Relaxed structures: NbReSi

Films of NbReSi with (10-10) faces were cut to different thicknesses. Each has the bulk's composition, and bare surfaces. Indices refer to the conventional cell of the ordered crystal (P-62m). The in-plane lattice was held at the bulk's, and all atoms relaxed.

The (10-10) surface of NbReSi (P-62m), 6.0 Å film, relaxed in PBE:
9
Lattice="6.8723 0 0 0 3.3096 0 0 0 17.7831" pbc="T T F"
Nb 4.819 1.655 6.714
Si 0.09 0 6.765
Re 2.57 0 7.359
Re 5.219 0 8.892
Nb 0.572 1.655 8.892
Si 3.306 1.655 8.892
Re 2.57 0 10.424
Si 0.09 0 11.019
Nb 4.819 1.655 11.069

The (10-10) surface of NbReSi (P-62m), 17.9 Å film, relaxed in PBE:
27
Lattice="6.8723 0 0 0 3.3096 0 0 0 29.6859" pbc="T T F"
Si 0.122 0 6.732
Nb 4.877 1.655 6.725
Re 2.555 0 7.403
Nb 0.63 1.655 8.847
Re 5.204 0 8.876
Si 3.368 1.655 8.882
Re 2.549 0 10.454
Si 0.003 0 10.866
Nb 4.797 1.655 11.273
Nb 1.38 1.655 12.458
Si 3.432 0 12.866
Re 5.976 0 13.308
Re 1.75 0 14.843
Nb 4.085 1.655 14.843
Si 6.847 1.655 14.843
Re 5.976 0 16.377
Si 3.432 0 16.82
Nb 1.38 1.655 17.228
Nb 4.797 1.655 18.413
Si 0.003 0 18.82
Re 2.549 0 19.232
Re 5.204 0 20.809
Nb 0.63 1.655 20.839
Si 3.368 1.655 20.804
Re 2.555 0 22.283
Si 0.122 0 22.954
Nb 4.877 1.655 22.961
